Relaxed structures: MnRuCoSn

One point defect at a time was put into MnRuCoSn: Ru-on-Co antisite; Co-on-Ru antisite. The perfect cell has 32 atoms. Its lattice was held, and the atoms relaxed.

MnRuCoSn (F-43m), spin-polarized, relaxed in r2SCAN:
{"group": "F-43m", "cell": {"a": 6.114}, "sites": [["Co", "4d", 0.25, 0.25, 0.75], ["Mn", "4a", 0, 0, 0], ["Ru", "4c", 0.25, 0.25, 0.25], ["Sn", "4b", 0, 0, 0.5]]}

A neutral Ru-on-Co antisite in MnRuCoSn (F-43m), 32-atom cell, spin-polarized, relaxed in PBEsol:
{"group": "F-43m", "cell": {"a": 12.092}, "sites": [["Co", "4c", 0.25, 0.25, 0.25], ["Co", "24f", 0, 0, 0.2509], ["Mn", "16e", 0.1233, 0.1233, 0.6233], ["Mn", "16e", 0.1257, 0.1257, 0.1257], ["Ru", "4a", 0, 0, 0], ["Ru", "4b", 0, 0, 0.5], ["Ru", "4d", 0.25, 0.25, 0.75], ["Ru", "24g", 0.0012, 0.25, 0.75], ["Sn", "16e", 0.1228, 0.1228, 0.8772], ["Sn", "16e", 0.1257, 0.1257, 0.3743]]}

A neutral Ru-on-Co antisite in MnRuCoSn (F-43m), 32-atom cell, spin-polarized, relaxed in r2SCAN (doubtful):
{"group": "F-43m", "cell": {"a": 12.228}, "sites": [["Co", "4c", 0.25, 0.25, 0.25], ["Co", "24f", 0, 0, 0.2506], ["Mn", "16e", 0.1231, 0.1231, 0.6231], ["Mn", "16e", 0.1255, 0.1255, 0.1255], ["Ru", "4a", 0, 0, 0], ["Ru", "4b", 0, 0, 0.5], ["Ru", "4d", 0.25, 0.25, 0.75], ["Ru", "24g", 0.0009, 0.25, 0.75], ["Sn", "16e", 0.1229, 0.1229, 0.8771], ["Sn", "16e", 0.1254, 0.1254, 0.3746]]}

A neutral Co-on-Ru antisite in MnRuCoSn (F-43m), 32-atom cell, spin-polarized, relaxed in PBEsol:
{"group": "F-43m", "cell": {"a": 12.092}, "sites": [["Co", "4a", 0, 0, 0], ["Co", "4c", 0.25, 0.25, 0.25], ["Co", "4d", 0.25, 0.25, 0.75], ["Co", "24f", 0, 0, 0.2509], ["Mn", "16e", 0.1235, 0.1235, 0.1235], ["Mn", "16e", 0.1256, 0.1256, 0.6256], ["Ru", "4b", 0, 0, 0.5], ["Ru", "24g", 0.002, 0.25, 0.75], ["Sn", "16e", 0.1219, 0.1219, 0.8781], ["Sn", "16e", 0.1254, 0.1254, 0.3746]]}

A neutral Co-on-Ru antisite in MnRuCoSn (F-43m), 32-atom cell, spin-polarized, relaxed in r2SCAN:
{"group": "F-43m", "cell": {"a": 12.228}, "sites": [["Co", "4a", 0, 0, 0], ["Co", "4c", 0.25, 0.25, 0.25], ["Co", "4d", 0.25, 0.25, 0.75], ["Co", "24f", 0, 0, 0.2505], ["Mn", "16e", 0.1229, 0.1229, 0.1229], ["Mn", "16e", 0.1255, 0.1255, 0.6255], ["Ru", "4b", 0, 0, 0.5], ["Ru", "24g", 0.0018, 0.25, 0.75], ["Sn", "16e", 0.1226, 0.1226, 0.8774], ["Sn", "16e", 0.1254, 0.1254, 0.3746]]}
